Relaxed structures: NaLi2Ba3SbBi2

The Na and Li atoms of NaLi2Ba3SbBi2 were arranged in different patterns on the sites that they share. All patterns used one cell of 18 atoms with 6 of these sites, and the atoms and the lattice relaxed.

NaLi2Ba3SbBi2 (Amm2), relaxed in PBEsol (VASP):
{"group": "Amm2", "cell": {"a": 5.009, "b": 14.096, "c": 8.416}, "sites": [["Ba", "2b", 0.5, 0, 0.5844], ["Ba", "4e", 0.5, 0.2096, 0.2141], ["Bi", "4d", 0, 0.1715, 0.5075], ["Li", "4d", 0, 0.1173, 0.879], ["Na", "2a", 0, 0, 0.2293], ["Sb", "2b", 0.5, 0, 0.9851]]}
